Relaxed structures: In

The outermost plane of In on both faces of a (0001) film of In was replaced by Al, Sn or Bi. The film has 5 atoms in its cell. They relaxed, at the in-plane lattice that an earlier step gave it.

A (0001) film of In, about 14 Å thick, relaxed in PBE (GPAW):
5
Lattice="3.3526 0 0 -1.6763 2.9034 0 0 0 24.3395" pbc="T T F"
In 0 1.936 6.545
In 0 0 9.334
In 0 1.936 12.17
In 1.676 0.968 15.006
In 0 1.936 17.794

A (0001) film of In, about 14 Å thick, with Al for the outermost In, relaxed in PBE (GPAW):
5
Lattice="3.3526 0 0 -1.6763 2.9034 0 0 0 24.3002" pbc="T T F"
Al 0 1.936 6.989
In 0 0 9.408
In 0 1.936 12.15
In 1.676 0.968 14.892
Al 0 1.936 17.311

A (0001) film of In, about 14 Å thick, with Sn for the outermost In, relaxed in PBE (GPAW):
5
Lattice="3.3526 0 0 -1.6763 2.9034 0 0 0 24.3002" pbc="T T F"
Sn 0 1.936 6.62
In 0 0 9.318
In 0 1.936 12.15
In 1.676 0.968 14.982
Sn 0 1.936 17.68

A (0001) film of In, about 14 Å thick, with Bi for the outermost In, relaxed in PBE (GPAW):
5
Lattice="3.3526 0 0 -1.6763 2.9034 0 0 0 24.3002" pbc="T T F"
Bi 0 1.936 6.476
In 0 0 9.261
In 0 1.936 12.15
In 1.676 0.968 15.039
Bi 0 1.936 17.824
